Relaxed structures: BiPO4

In BiPO4, one P atom in 4 was replaced by Ge or Sb. All runs used one cell of 24 atoms, in which the atoms and the lattice relaxed.

BiPO4 (P21/c), relaxed in r2SCAN:
{"group": "P2_1/c", "cell": {"a": 6.487, "b": 6.965, "c": 8.175, "beta": 126.46}, "sites": [["Bi", "4e", 0.198, 0.143, 0.2857], ["O", "4e", 0.142, 0.6577, 0.6233], ["O", "4e", 0.1817, 0.5067, 0.2394], ["O", "4e", 0.3546, 0.6014, 0.0378], ["O", "4e", 0.4069, 0.2042, 0.1153], ["P", "4e", 0.3152, 0.6623, 0.2019]]}

Ge substituting for P in BiPO4 (P21/c), 1 in 4, spin-polarized, relaxed in r2SCAN:
24
Lattice="-6.5615 0.0544 -0.0582 -1.7046 0.0522 -6.5349 0.0584 -7.1009 0.0406" pbc="T T T"
O -6.004 -2.831 -6.351
O -7.992 -0.885 -5.893
O -6.109 -5.589 -5.784
Ge -7.229 -2.302 -5.188
Bi -4.059 -2.554 -5.109
O -1.928 -3.538 -4.9
O -4.044 -6.818 -4.842
Bi -1.765 -6.095 -4.714
P -5.18 -5.824 -4.578
O -4.546 -4.507 -4.071
O -6.06 -1.97 -3.92
O -6.173 -6.307 -3.487
O -2 -0.724 -3.109
O -1.911 -5.031 -2.498
O -3.648 -2.504 -2.513
P -3.009 -1.187 -2.005
Bi -6.426 -0.877 -1.887
O -4.132 -0.174 -1.769
O -6.534 -3.544 -1.566
Bi -4.192 -4.439 -1.378
P -1.036 -4.678 -1.293
O -2.089 -1.405 -0.796
O -0.302 -5.924 -0.713
O -2.125 -4.227 -0.266

Ge substituting for P in BiPO4 (P21/c), 1 in 4, spin-polarized, relaxed in PBEsol:
24
Lattice="-6.5553 0.0547 -0.0538 -1.6985 0.0541 -6.5312 0.059 -7.0577 0.0428" pbc="T T T"
O -5.98 -2.794 -6.36
O -8.016 -0.896 -5.9
O -6.1 -5.552 -5.782
Ge -7.22 -2.303 -5.185
Bi -4.051 -2.501 -5.099
O -1.917 -3.556 -4.893
O -4.033 -6.801 -4.83
Bi -1.737 -6.031 -4.706
P -5.168 -5.793 -4.565
O -4.52 -4.482 -4.044
O -6.045 -1.959 -3.915
O -6.186 -6.265 -3.48
O -1.983 -0.716 -3.105
O -1.922 -4.998 -2.493
O -3.659 -2.481 -2.526
P -3.012 -1.166 -2.004
Bi -6.44 -0.901 -1.867
O -4.133 -0.141 -1.762
O -6.523 -3.496 -1.569
Bi -4.177 -4.431 -1.387
P -1.03 -4.643 -1.287
O -2.084 -1.39 -0.788
O -0.274 -5.885 -0.71
O -2.124 -4.205 -0.252

Sb substituting for P in BiPO4 (P21/c), 1 in 4, relaxed in r2SCAN:
24
Lattice="-6.6665 0.0717 -0.3364 -2.0129 0.1344 -6.861 0.0806 -7.1195 0.1269" pbc="T T T"
O -6.338 -2.717 -6.604
O -8.296 -0.715 -6.611
O -6.487 -5.457 -6.112
O -4.382 -6.756 -5.391
Sb -7.778 -2.113 -5.437
Bi -4.514 -2.649 -5.235
Bi -2.141 -5.982 -5.108
O -2.33 -3.599 -5.118
P -5.543 -5.865 -4.934
O -4.91 -4.584 -4.294
O -6.498 -2.187 -4.052
O -6.472 -6.56 -3.936
O -2.379 -1.02 -3.865
O -3.972 -2.397 -2.553
O -1.725 -4.79 -2.481
P -3.064 -1.137 -2.442
O -3.96 0.066 -2.23
Bi -6.41 -0.939 -2.144
O -6.542 -3.375 -1.539
O -1.944 -1.313 -1.421
Bi -4.122 -4.401 -1.343
P -0.966 -4.533 -1.198
O -0.261 -5.795 -0.584
O -2.152 -4.142 -0.215

Sb substituting for P in BiPO4 (P21/c), 1 in 4, relaxed in PBEsol:
24
Lattice="-6.6342 0.0771 -0.3004 -1.9679 0.1767 -6.8193 0.0834 -7.0961 0.1691" pbc="T T T"
O -6.248 -2.631 -6.559
O -8.229 -0.647 -6.533
O -6.418 -5.377 -6.033
Sb -7.687 -2.055 -5.374
O -4.329 -6.748 -5.273
Bi -4.442 -2.588 -5.155
O -2.27 -3.56 -5.057
Bi -2.036 -5.904 -4.94
P -5.475 -5.818 -4.852
O -4.825 -4.552 -4.187
O -6.414 -2.154 -3.979
O -6.477 -6.495 -3.882
O -2.353 -0.958 -3.82
O -1.75 -4.799 -2.46
O -3.955 -2.382 -2.548
P -3.056 -1.111 -2.397
O -3.983 0.084 -2.178
Bi -6.379 -0.872 -2.063
O -6.505 -3.361 -1.498
O -1.949 -1.288 -1.357
Bi -4.124 -4.39 -1.323
P -0.959 -4.539 -1.176
O -0.222 -5.8 -0.585
O -2.14 -4.16 -0.179
